Relaxed structures: TaPO5

In TaPO5, one P atom in 8 was replaced by Ge or As. All runs used one cell of 56 atoms, in which the atoms and the lattice relaxed.

TaPO5 (P4/nmm), relaxed in r2SCAN+D3(BJ):
{"group": "P4/nmm", "origin": 2, "cell": {"a": 6.441, "c": 3.981}, "sites": [["O", "2c", 0.25, 0.25, 0.2765], ["O", "8i", 0.0557, 0.75, 0.2195], ["P", "2a", 0.25, 0.75, 0], ["Ta", "2c", 0.25, 0.25, 0.7321]]}

Ge substituting for P in TaPO5 (P4/nmm), 1 in 8, relaxed in r2SCAN:
{"group": "I-42m", "cell": {"a": 9.188, "c": 15.966}, "sites": [["Ge", "2b", 0, 0, 0.5], ["O", "8i", 0.0955, 0.0955, 0.9449], ["O", "8i", 0.097, 0.097, 0.6928], ["O", "8i", 0.0973, 0.0973, 0.1987], ["O", "8i", 0.1078, 0.1078, 0.4382], ["O", "8i", 0.2427, 0.2427, 0.8171], ["O", "8i", 0.2477, 0.2477, 0.0699], ["O", "16j", 0.0952, 0.4016, 0.9454], ["O", "16j", 0.0971, 0.4028, 0.1957], ["P", "2a", 0, 0, 0], ["P", "4c", 0, 0.5, 0], ["P", "4d", 0, 0.5, 0.25], ["P", "4e", 0, 0, 0.2528], ["Ta", "8i", 0.248, 0.248, 0.9316], ["Ta", "8i", 0.2499, 0.2499, 0.1837]]}

Ge substituting for P in TaPO5 (P4/nmm), 1 in 8, relaxed in PBEsol:
{"group": "I-42m", "cell": {"a": 9.212, "c": 15.895}, "sites": [["Ge", "2b", 0, 0, 0.5], ["O", "8i", 0.0957, 0.0957, 0.9444], ["O", "8i", 0.0974, 0.0974, 0.692], ["O", "8i", 0.0977, 0.0977, 0.1986], ["O", "8i", 0.1081, 0.1081, 0.4378], ["O", "8i", 0.2425, 0.2425, 0.8167], ["O", "8i", 0.2474, 0.2474, 0.0693], ["O", "16j", 0.0954, 0.4012, 0.945], ["O", "16j", 0.0974, 0.4024, 0.1953], ["P", "2a", 0, 0, 0], ["P", "4c", 0, 0.5, 0], ["P", "4d", 0, 0.5, 0.25], ["P", "4e", 0, 0, 0.2531], ["Ta", "8i", 0.2478, 0.2478, 0.9324], ["Ta", "8i", 0.2498, 0.2498, 0.1844]]}

Ge substituting for P in TaPO5 (P4/nmm), 1 in 8, relaxed in r2SCAN+D3(BJ):
{"group": "I-42m", "cell": {"a": 9.171, "c": 15.9}, "sites": [["Ge", "2b", 0, 0, 0.5], ["O", "8i", 0.0954, 0.0954, 0.9445], ["O", "8i", 0.097, 0.097, 0.6924], ["O", "8i", 0.0973, 0.0973, 0.1984], ["O", "8i", 0.1076, 0.1076, 0.4377], ["O", "8i", 0.2425, 0.2425, 0.8165], ["O", "8i", 0.2477, 0.2477, 0.0691], ["O", "16j", 0.0951, 0.4017, 0.9451], ["O", "16j", 0.0971, 0.4028, 0.1954], ["P", "2a", 0, 0, 0], ["P", "4c", 0, 0.5, 0], ["P", "4d", 0, 0.5, 0.25], ["P", "4e", 0, 0, 0.2528], ["Ta", "8i", 0.248, 0.248, 0.9315], ["Ta", "8i", 0.2499, 0.2499, 0.1836]]}

As substituting for P in TaPO5 (P4/nmm), 1 in 8, relaxed in r2SCAN:
{"group": "I-42m", "cell": {"a": 9.168, "c": 15.985}, "sites": [["As", "2b", 0, 0, 0.5], ["O", "8i", 0.0957, 0.0957, 0.945], ["O", "8i", 0.0972, 0.0972, 0.6949], ["O", "8i", 0.0975, 0.0975, 0.1968], ["O", "8i", 0.1031, 0.1031, 0.4387], ["O", "8i", 0.2456, 0.2456, 0.819], ["O", "8i", 0.25, 0.25, 0.5699], ["O", "16j", 0.0964, 0.4018, 0.9458], ["O", "16j", 0.0972, 0.4027, 0.1958], ["P", "2a", 0, 0, 0], ["P", "4c", 0, 0.5, 0], ["P", "4d", 0, 0.5, 0.25], ["P", "4e", 0, 0, 0.2508], ["Ta", "8i", 0.2466, 0.2466, 0.9323], ["Ta", "8i", 0.2498, 0.2498, 0.6835]]}

As substituting for P in TaPO5 (P4/nmm), 1 in 8, relaxed in PBEsol:
{"group": "I-42m", "cell": {"a": 9.192, "c": 15.915}, "sites": [["As", "2b", 0, 0, 0.5], ["O", "8i", 0.096, 0.096, 0.9445], ["O", "8i", 0.0975, 0.0975, 0.6945], ["O", "8i", 0.0978, 0.0978, 0.1964], ["O", "8i", 0.1033, 0.1033, 0.4378], ["O", "8i", 0.2456, 0.2456, 0.8186], ["O", "8i", 0.2499, 0.2499, 0.5693], ["O", "16j", 0.0967, 0.4015, 0.9454], ["O", "16j", 0.0975, 0.4023, 0.1954], ["P", "2a", 0, 0, 0], ["P", "4c", 0, 0.5, 0], ["P", "4d", 0, 0.5, 0.25], ["P", "4e", 0, 0, 0.2508], ["Ta", "8i", 0.2467, 0.2467, 0.9332], ["Ta", "8i", 0.2498, 0.2498, 0.6843]]}

As substituting for P in TaPO5 (P4/nmm), 1 in 8, relaxed in r2SCAN+D3(BJ):
{"group": "I-42m", "cell": {"a": 9.151, "c": 15.917}, "sites": [["As", "2b", 0, 0, 0.5], ["O", "8i", 0.0957, 0.0957, 0.9446], ["O", "8i", 0.0971, 0.0971, 0.6946], ["O", "8i", 0.0974, 0.0974, 0.1964], ["O", "8i", 0.103, 0.103, 0.4382], ["O", "8i", 0.2456, 0.2456, 0.8183], ["O", "8i", 0.2499, 0.2499, 0.5691], ["O", "16j", 0.0963, 0.4019, 0.9454], ["O", "16j", 0.0971, 0.4027, 0.1954], ["P", "2a", 0, 0, 0], ["P", "4c", 0, 0.5, 0], ["P", "4d", 0, 0.5, 0.25], ["P", "4e", 0, 0, 0.2508], ["Ta", "8i", 0.2467, 0.2467, 0.9322], ["Ta", "8i", 0.2498, 0.2498, 0.6834]]}
